Crystal record: RuMo3CN (Imm2)

This crystal was modelled from TiMo3CN (Imm2; itself made from Mo2N by substitution) by replacing Ti by Ru.

The geometry is from r2SCAN (our DFT code, 500 eV cutoff) under symmetry constraints. Values from PBEsol (our DFT code) follow a separate relaxation.

Computing times, on virtual CPUs of a shared AMD EPYC server
Method | k-points | One run
r2SCAN (our DFT code) | 13×13×13 | 2.4 min on 1 CPU
PBEsol (our DFT code) | 13×13×13 | 1.7 min on 1 CPU
MS-B86bl (VASP) | 13×13×13 | not given
SCAN (VASP) | 13×13×13 | not given
HSE06 (our DFT code) | 11×11×11 | 48 s on 12 CPUs
One run is the wall time to compute the 6-atom cell from scratch, at fixed geometry with those k-points, plus any analysis of its bands, orbitals and charges, which differs between methods.

The formation energy's elemental references include diamond-cubic C. The plasma energy is the unscreened one, from the bands' slopes on the Fermi surface, which was sampled on a fine grid of its own, and not on the k-mesh. It is not the plasmon's energy, which is shifted by transitions between bands. Among metals that have been measured, Drude fits to optical data mostly come within 10% of such values for simple and noble metals. They are up to about 40% lower for transition metals and their compounds, and lower still for strongly correlated ones. The mean over directions is a root mean square. The product ρλ of resistivity and mean free path follows from the Fermi surface alone, which was sampled on a fine grid of its own, and not on the k-mesh. It assumes one mean free path λ for all electrons, and gives neither ρ nor λ by itself. The smaller it is, the less resistivity a thin film's or wire's surfaces add. As a guide to real films it is rough: among metals that have been measured, fits to resistivity against thickness match it for some, and are larger for most, at times tenfold. The mean over directions is a harmonic one.

The crystal is orthorhombic, Imm2 (No. 44), with a = 4.193 Å, b = 4.206 Å, c = 8.216 Å. Its sites are C 2a (0, 0, 0.512); N 2b (1/2, 0, 0.239); Ru 2a (0, 0, 0.257); Mo 2b (1/2, 0, 0.489), 2a (0, 0, 0.770), 2b (0, 1/2, 0.484).

Property | Method and value
Formation energy (eV/atom) | r2SCAN gives −0.059, PBEsol gives −0.107
Volume per atom (Å³) | r2SCAN gives 12.07, PBEsol gives 11.85
Drude plasma energy (mean over directions), in eV | r2SCAN gives 3.42, PBEsol gives 3.70
Resistivity times mean free path, ρλ (mean over directions), in 10⁻¹⁶ Ω m² | r2SCAN gives 15.9, PBEsol gives 13.2

It has no band gap in r2SCAN, and the states at the Fermi level are mainly Mo d and Ru d. It has none in HSE06 either.

At 0 K, PBEsol finds an imaginary vibration in a supercell of 384 atoms, which may only come from too few k-points.